Tetragonal MgPt4PdSb from first principles

The starting structure is a calculated one from the Open Quantum Materials Database.

How was it computed?
r2SCAN: meta-GGA DFT (VASP), gave the structure
HSE06: hybrid DFT (VASP), at the r2SCAN geometry
PBEsol: plane-wave DFT (Quantum ESPRESSO), relaxed for itself
MACE-MPA-0: machine-learned potential, relaxed for itself

Computing times, on virtual CPUs of a shared Intel Xeon server
Method | k-points | One run
r2SCAN (VASP) | 9×9×5 | not given
r2SCAN (GPAW) | 9×9×5 | 2.3 min on 8 CPUs
PBEsol (Quantum ESPRESSO) | 9×9×5 | not given
v2-sregTM (VASP) | 9×9×5 | not given
SCAN (VASP) | 9×9×5 | not given
HSE06 (VASP) | 8×8×4 | not given
HSEsol (VASP) | 8×8×4 | not given
MACE-MPA-0 | n/a | under 1 s on 1 CPU
PBEsol+DMFT (w2dynamics) | 10×10×6 | not given
One run is the wall time to compute the 7-atom cell from scratch, at fixed geometry with those k-points, plus any analysis of its bands, orbitals and charges, which differs between methods. HSE06 (VASP) takes its exact exchange from every second k-point along each axis. HSEsol (VASP) takes its exact exchange from every second k-point along each axis. DMFT's k-points and times are for primitive cells, which can have fewer atoms, and one run covers its bands and all the iterations of its loop.

HSE06 tends to make a metal's bands too wide and its moments too large, so a GGA is often nearer to measurement. The density of states is a broadened average over interpolated bands, and can be 20% or more from the value at the Fermi level itself.

What does the calculation predict?
Property | r2SCAN | HSE06 | PBEsol | MACE-MPA-0
Formation energy (eV/atom) | −0.539 | n/a | −0.462 | −0.506
Volume per atom (Å³) | 16.91 | n/a | 16.62 | 17.22
Bulk modulus (GPa) | n/a | n/a | n/a | 159
Density of states at E_F (states/eV per atom) | 0.35 | 0.24 | 0.37 | n/a

It has no band gap in r2SCAN. It has none in HSE06 or HSEsol either. Dynamical mean-field theory (PBEsol+DMFT in w2dynamics; U = 5.1 eV and J = 0.7 eV on Pd d; a static U of 2 eV on Sb p) describes the paramagnet at 600 K. Such results depend on U and J, and some true Mott insulators stay metals. The paramagnet is a Fermi liquid. It has a mass enhancement of 1.0 and no large unscreened d moment.

What is known of its stability?
At 0 K, MACE-MPA-0 finds no imaginary vibration in a supercell of 28 atoms.

Where are the atoms?
The crystal is tetragonal (P4/mmm). Its primitive cell in POSCAR format:
MgPt4PdSb
1.0
-3.9627 0 0
0 -3.9627 0
0 0 7.5393
Mg Pd Sb Pt
1 1 1 4
Direct
0 0 0
0.5 0.5 0
0.5 0.5 0.5
0 0.5 0.2611
0 0.5 0.7389
0.5 0 0.2611
0.5 0 0.7389